Crystal record: K3RbCl4 (P4/mmm)

K3RbCl4 was derived from Cs3RbCl4 (Cmmm; itself made from CsCl by substitution) by rearranging the Rb and Cs atoms into a pattern of space group P4/mmm, then replacing Cs by K.

How was it computed?
Structure relaxed by PBE in the program VASP. Also run on that structure: the hybrid PBE0@PBE (GPAW). Relaxed separately: the machine-learned potential SevenNet-l3i5.

Computing times, on virtual CPUs of a shared server
Method | k-points | One run
PBE (VASP) | 3×3×7 | not given
TPSS (Quantum ESPRESSO) | 3×3×7 | 5.1 min on 1 CPU
PBE0@PBE (GPAW) | 2×2×4 | not given
SevenNet-l3i5 | n/a | under 1 s on 1 CPU
One run is the wall time to compute the 8-atom cell from scratch, at fixed geometry with those k-points, plus any analysis of its bands, orbitals and charges, which differs between methods.

Where are the atoms?
Tetragonal, P4/mmm (No. 123), with a = 7.759 Å, c = 3.878 Å
Cl 4j (0.254, 0.254, 0)
Rb 1b (0, 0, 1/2)
K 2e (0, 1/2, 1/2), 1d (1/2, 1/2, 1/2)

What does the calculation predict?
Property | Method and value
Band gap (eV) | PBE gives 4.77, PBE0@PBE gives 6.83
Formation energy (eV/atom) | PBE gives −1.903, SevenNet-l3i5 gives −1.924
Volume per atom (Å³) | PBE gives 29.18, SevenNet-l3i5 gives 29.20
Bulk modulus (GPa) | SevenNet-l3i5 gives 19
Harmonic-mean electron mass (m_e) | PBE gives 0.401

In PBE the gap is nearly direct; the valence edge is mainly Cl p; the conduction edge is mainly Cl s and K s.

What is known of its stability?
At 0 K, SevenNet-l3i5 finds no imaginary vibration in a supercell of 16 atoms.